Relaxed structures: Co2Ni

Films of Co2Ni were cut with (001) or (101) faces. Each has the bulk's composition, and bare surfaces. Indices refer to the conventional cell of the ordered crystal (I41/amd). On the cubic axes of the simpler crystal in which Co and Ni aren't told apart, (001) is of the type {100} and (101) is of the type {610}. The in-plane lattice was held at the bulk's, and all atoms relaxed.

Co2Ni (I41/amd), spin-polarized, relaxed in r2SCAN:
{"group": "I4_1/amd", "origin": 2, "cell": {"a": 3.523, "c": 20.606}, "sites": [["Co", "8e", 0, 0.25, 0.1255], ["Co", "8e", 0, 0.25, 0.7921], ["Ni", "8e", 0, 0.25, 0.291]]}

The (001) surface of Co2Ni (I41/amd), 10.3 Å film, spin-polarized, relaxed in r2SCAN:
12
Lattice="3.5213 0 0 0 3.5213 0 0 0 21.6049" pbc="T T F"
Co 1.761 1.761 6.54
Ni 0 0 6.553
Co 1.761 0 8.215
Co 0 1.761 8.228
Co 1.761 1.761 9.938
Ni 0 0 9.957
Ni 0 1.761 11.648
Co 1.761 0 11.667
Co 0 0 13.377
Co 1.761 1.761 13.39
Co 1.761 0 15.065
Ni 0 1.761 15.052

The (101) surface of Co2Ni (I41/amd), 10.3 Å film, spin-polarized, relaxed in r2SCAN:
36
Lattice="10.6102 -0.0263 0 -0.5757 3.474 0 0 0 22.9891" pbc="T T F"
Ni 6.911 2.93 6.531
Co 5.568 0.923 6.825
Ni 3.615 2.384 7.071
Co 2.229 0.369 7.342
Co 0.235 1.824 7.635
Co 8.907 3.261 7.847
Co 7.557 1.252 8.137
Co 5.562 2.706 8.474
Co 4.183 0.693 8.751
Ni 2.209 2.151 9.016
Co 0.815 0.135 9.332
Ni 9.479 1.571 9.622
Ni 7.558 3.037 9.883
Co 6.17 1.023 10.185
Ni 4.167 2.475 10.489
Co 2.784 0.461 10.781
Co 0.85 1.926 11.074
Co 9.502 3.359 11.359
Co 8.104 1.343 11.63
Co 6.145 2.803 11.915
Co 4.787 0.793 12.208
Ni 2.828 2.253 12.5
Co 1.401 0.232 12.804
Ni 10.047 1.665 13.106
Ni 8.127 3.132 13.367
Co 6.756 1.12 13.657
Ni 4.786 2.578 13.973
Co 3.388 0.562 14.238
Co 1.433 2.022 14.515
Co 0.014 0.002 14.852
Co 8.698 1.442 15.142
Co 6.76 2.905 15.354
Co 5.342 0.885 15.647
Ni 3.38 2.345 15.918
Co 2.003 0.332 16.165
Ni 0.084 1.799 16.458

The (101) surface of Co2Ni (I41/amd), 10.3 Å film, spin-polarized, relaxed in PBEsol:
36
Lattice="10.6218 0 0 -0.5679 3.4265 0 0 0 22.9891" pbc="T T F"
Ni 6.948 2.912 6.579
Co 5.606 0.929 6.897
Ni 3.616 2.36 7.129
Co 2.215 0.367 7.408
Co 0.296 1.809 7.682
Co 8.951 3.244 7.905
Co 7.587 1.257 8.166
Co 5.578 2.685 8.486
Co 4.18 0.693 8.755
Ni 2.22 2.128 9.084
Co 0.829 0.137 9.338
Ni 9.517 1.577 9.629
Ni 7.564 3.014 9.905
Co 6.187 1.025 10.208
Ni 4.202 2.457 10.497
Co 2.8 0.464 10.807
Co 0.857 1.902 11.096
Co 9.514 3.337 11.36
Co 8.122 1.346 11.629
Co 6.158 2.781 11.893
Co 4.782 0.793 12.182
Ni 2.812 2.226 12.492
Co 1.395 0.231 12.781
Ni 10.072 1.669 13.085
Ni 8.119 3.106 13.36
Co 6.753 1.119 13.651
Ni 4.794 2.555 13.905
Co 3.403 0.564 14.234
Co 1.436 1.998 14.504
Co 10.05 3.426 14.823
Co 8.685 1.439 15.085
Co 6.718 2.874 15.307
Co 5.368 0.89 15.581
Ni 3.399 2.324 15.86
Co 1.976 0.328 16.092
Ni 0.067 1.771 16.41
